Relaxed structures: Sn2TiNbO6

In Sn2TiNbO6, every Ti atom was replaced by Sc, Fe or Sb. Each began in the structure of Sn2TiNbO6, and the atoms and the lattice relaxed within its symmetry.

Sn2TiNbO6 (P4/mmm), unstable to distortion according to a learned potential, relaxed in PBE (VASP):
{"group": "P4/mmm", "cell": {"a": 4.011, "c": 8.023}, "sites": [["Nb", "1d", 0.5, 0.5, 0.5], ["O", "2e", 0, 0.5, 0.5], ["O", "2f", 0, 0.5, 0], ["O", "2h", 0.5, 0.5, 0.2475], ["Sn", "2g", 0, 0, 0.2268], ["Ti", "1c", 0.5, 0.5, 0]]}

Sn2FeNbO6 (P4/mmm), spin-polarized, not the ground state, unstable to distortion according to a learned potential, relaxed in PBE (VASP):
{"group": "P4/mmm", "cell": {"a": 3.97, "c": 8.073}, "sites": [["Fe", "1c", 0.5, 0.5, 0], ["Nb", "1d", 0.5, 0.5, 0.5], ["O", "2e", 0, 0.5, 0.5], ["O", "2f", 0, 0.5, 0], ["O", "2h", 0.5, 0.5, 0.2525], ["Sn", "2g", 0, 0, 0.213]]}
